Relaxed structures: GaB3N2P2

Hydrostatic pressure was applied to GaB3N2P2. The atoms and the lattice relaxed at each pressure.

GaB3N2P2 (Amm2), at 1.5 GPa, relaxed in PBEsol (Quantum ESPRESSO):
{"group": "Amm2", "cell": {"a": 3.057, "b": 6.095, "c": 8.798}, "sites": [["B", "2b", 0.5, 0, 0.4825], ["B", "4d", 0, 0.2363, 0.7679], ["Ga", "2b", 0.5, 0, 0.9772], ["N", "2a", 0, 0, 0.3802], ["N", "2a", 0, 0, 0.8516], ["P", "4e", 0.5, 0.2312, 0.6363]]}

GaB3N2P2 (Amm2), at 3 GPa, relaxed in PBEsol (Quantum ESPRESSO):
{"group": "Amm2", "cell": {"a": 3.05, "b": 6.071, "c": 8.779}, "sites": [["B", "2b", 0.5, 0, 0.4824], ["B", "4d", 0, 0.2374, 0.7681], ["Ga", "2b", 0.5, 0, 0.9769], ["N", "2a", 0, 0, 0.38], ["N", "2a", 0, 0, 0.8515], ["P", "4e", 0.5, 0.2314, 0.6364]]}

GaB3N2P2 (Amm2), at 4.5 GPa, relaxed in PBEsol (Quantum ESPRESSO):
{"group": "Amm2", "cell": {"a": 3.043, "b": 6.048, "c": 8.76}, "sites": [["B", "2b", 0.5, 0, 0.4823], ["B", "4d", 0, 0.2384, 0.7684], ["Ga", "2b", 0.5, 0, 0.9767], ["N", "2a", 0, 0, 0.3797], ["N", "2a", 0, 0, 0.8514], ["P", "4e", 0.5, 0.2315, 0.6365]]}
